Crystal record: HfZrH4S4 (C2/m)

This crystal was derived from HfH2Se2 (C2/m) by replacing Se by S, then replacing 50% of the Hf by Zr in an ordered pattern.

How was it computed?
The geometry is from r2SCAN+D3(BJ) (VASP, 520 eV cutoff) under symmetry constraints. Single-point runs followed with the hybrid HSE06+D3(BJ) (VASP).

Computing times, on virtual CPUs of a shared Intel Xeon server
Method | k-points | One run
r2SCAN+D3(BJ) (VASP) | 6×4×6 | not given
r2SCAN+D3(BJ) (GPAW) | 6×4×6 | 4.1 min on 8 CPUs
GLLB-SC (GPAW) | 6×4×6 | 3.1 min on 2 CPUs
DSH (VASP) | 4×2×4 | not given
HSE06+D3(BJ) (VASP) | 4×2×4 | not given
RPA@r2SCAN (VASP) | n/a | not given
One run is the wall time to compute the 10-atom cell from scratch, at fixed geometry with those k-points, plus any analysis of its bands, orbitals and charges, which differs between methods. One run of DSH (VASP) leaves out the run for its permittivity. The RPA's time for a cell covers about twenty starts of its program, on the primitive cell and several k-meshes, which count as one run.

The formation energy's elemental references include the S8 molecule.

Where are the atoms?
The crystal is monoclinic (C2/m). Its primitive cell in POSCAR format:
HfZrH4S4
1.0
0 3.6504 0
-6.3155 0 -0.0466
2.9257 -1.8252 8.3372
H S Zr Hf
4 4 1 1
Direct
0.2606 0.2101 0.5213
0.7614 0.7083 0.5228
0.2386 0.2917 0.4772
0.7394 0.7899 0.4787
0.4134 0.0878 0.8269
0.9138 0.5818 0.8277
0.0862 0.4182 0.1723
0.5866 0.9122 0.1731
0 0 0
0.5 0.5 0

What is known of its stability?
At 0 K, rev-vdW-DF2 in the program Quantum ESPRESSO finds it unstable, with imaginary vibration at the zone centre (down to 93i cm⁻¹), though BEEF-vdW in the program VASP finds no imaginary vibration at the zone centre. The RPA's numerical error is about 5 meV per atom in a crystal with a clear gap and 15 in one without, or at times three times that, so it doesn't resolve smaller differences. In RPA@r2SCAN (VASP), at the r2SCAN+D3(BJ) geometry, this crystal's formation energy from the elements is −1.072 eV/atom.

What does the calculation predict?
Property | Method and value
Band gap (eV) | r2SCAN+D3(BJ) gives 1.49, HSE06+D3(BJ) gives 1.98
Formation energy (eV/atom) | r2SCAN+D3(BJ) gives −1.108
Volume per atom (Å³) | r2SCAN+D3(BJ) gives 19.17
Bulk modulus (GPa) | r2SCAN+D3(BJ) gives 19

In r2SCAN+D3(BJ) the gap is direct in this ordered cell; the valence edge is mainly S p; the conduction edge is mainly Zr d and Hf d. The machine-learned potential PET-OMAD-S+D3(BJ) disagrees on the volume per atom, giving 16.77 Å³. Local-orbital LDA in the program SIESTA disagrees on the band gap, giving 0.73 eV.